Relaxed structures: Ta2NbCo9

A uniaxial stress strained Ta2NbCo9 along [11-20]. Positive strain is tensile. Indices refer to the conventional cell of the ordered crystal (P-3m1). On the cubic axes of the simpler crystal in which Nb and Ta aren't told apart, [11-20] is of the type <110>. The atoms and the rest of the lattice relaxed, so that the only stress is the imposed one.

Ta2NbCo9 (P-3m1), relaxed in r2SCAN (VASP):
{"group": "P-3m1", "cell": {"a": 5.093, "c": 6.239}, "sites": [["Co", "3e", 0, 0.5, 0], ["Co", "6i", 0.1666, 0.3332, 0.3332], ["Nb", "1a", 0, 0, 0], ["Ta", "2d", "1/3", "2/3", 0.6669]]}

Ta2NbCo9 (P-3m1), relaxed in PBEsol (VASP):
{"group": "P-3m1", "cell": {"a": 5.071, "c": 6.212}, "sites": [["Co", "3e", 0, 0.5, 0], ["Co", "6i", 0.1666, 0.3331, 0.3331], ["Nb", "1a", 0, 0, 0], ["Ta", "2d", "1/3", "2/3", 0.6669]]}

Ta2NbCo9 (P-3m1), -1.5% uniaxial strain along [11-20], relaxed in r2SCAN (VASP):
{"group": "C2/m", "cell": {"a": 8.863, "b": 5.017, "c": 6.257, "beta": 90.28}, "sites": [["Co", "2b", 0, 0.5, 0], ["Co", "4e", 0.25, 0.25, 0], ["Co", "4i", 0.1666, 0, 0.3332], ["Co", "8j", 0.0833, 0.2499, 0.6668], ["Nb", "2a", 0, 0, 0], ["Ta", "4i", 0.1667, 0.5, 0.3331]]}

Ta2NbCo9 (P-3m1), -1.5% uniaxial strain along [11-20], relaxed in PBEsol (VASP):
{"group": "C2/m", "cell": {"a": 8.826, "b": 4.995, "c": 6.23, "beta": 90.33}, "sites": [["Co", "2b", 0, 0.5, 0], ["Co", "4e", 0.25, 0.25, 0], ["Co", "4i", 0.1665, 0, 0.3331], ["Co", "8j", 0.0833, 0.2499, 0.6669], ["Nb", "2a", 0, 0, 0], ["Ta", "4i", 0.1667, 0.5, 0.3331]]}

Ta2NbCo9 (P-3m1), +1.5% uniaxial strain along [11-20], relaxed in r2SCAN (VASP):
{"group": "C2/m", "cell": {"a": 8.782, "b": 5.17, "c": 6.221, "beta": 90.29}, "sites": [["Co", "2b", 0, 0.5, 0], ["Co", "4e", 0.25, 0.25, 0], ["Co", "4i", 0.1666, 0, 0.6669], ["Co", "8j", 0.0833, 0.2498, 0.3332], ["Nb", "2a", 0, 0, 0], ["Ta", "4i", 0.1666, 0.5, 0.6669]]}

Ta2NbCo9 (P-3m1), +1.5% uniaxial strain along [11-20], relaxed in PBEsol (VASP):
{"group": "C2/m", "cell": {"a": 8.741, "b": 5.147, "c": 6.194, "beta": 90.34}, "sites": [["Co", "2b", 0, 0.5, 0], ["Co", "4e", 0.25, 0.25, 0], ["Co", "4i", 0.1666, 0, 0.667], ["Co", "8j", 0.0833, 0.2497, 0.3331], ["Nb", "2a", 0, 0, 0], ["Ta", "4i", 0.1666, 0.5, 0.6669]]}

Ta2NbCo9 (P-3m1), +3% uniaxial strain along [11-20], relaxed in r2SCAN (VASP):
{"group": "C2/m", "cell": {"a": 8.74, "b": 5.246, "c": 6.204, "beta": 90.6}, "sites": [["Co", "2b", 0, 0.5, 0], ["Co", "4e", 0.25, 0.25, 0], ["Co", "4i", 0.1666, 0, 0.6669], ["Co", "8j", 0.0833, 0.2498, 0.3332], ["Nb", "2a", 0, 0, 0], ["Ta", "4i", 0.1665, 0.5, 0.6669]]}

Ta2NbCo9 (P-3m1), +3% uniaxial strain along [11-20], relaxed in PBEsol (VASP):
{"group": "C2/m", "cell": {"a": 8.699, "b": 5.223, "c": 6.177, "beta": 90.68}, "sites": [["Co", "2b", 0, 0.5, 0], ["Co", "4e", 0.25, 0.25, 0], ["Co", "4i", 0.1666, 0, 0.667], ["Co", "8j", 0.0833, 0.2497, 0.3331], ["Nb", "2a", 0, 0, 0], ["Ta", "4i", 0.1665, 0.5, 0.6669]]}

Ta2NbCo9 (P-3m1), +3% uniaxial strain along [11-20], other dimensions held, relaxed in r2SCAN (VASP):
{"group": "C2/m", "cell": {"a": 8.822, "b": 5.246, "c": 6.239, "beta": 90.0}, "sites": [["Co", "2b", 0, 0.5, 0], ["Co", "4e", 0.25, 0.25, 0], ["Co", "4i", 0.1666, 0, 0.3331], ["Co", "8j", 0.0833, 0.2499, 0.6667], ["Nb", "2a", 0, 0, 0], ["Ta", "4i", 0.1666, 0.5, 0.333]]}

Ta2NbCo9 (P-3m1), +3% uniaxial strain along [11-20], other dimensions held, relaxed in PBEsol (VASP):
{"group": "C2/m", "cell": {"a": 8.783, "b": 5.223, "c": 6.212, "beta": 90.0}, "sites": [["Co", "2b", 0, 0.5, 0], ["Co", "4e", 0.25, 0.25, 0], ["Co", "4i", 0.1666, 0, 0.333], ["Co", "8j", 0.0833, 0.2498, 0.6668], ["Nb", "2a", 0, 0, 0], ["Ta", "4i", 0.1666, 0.5, 0.333]]}
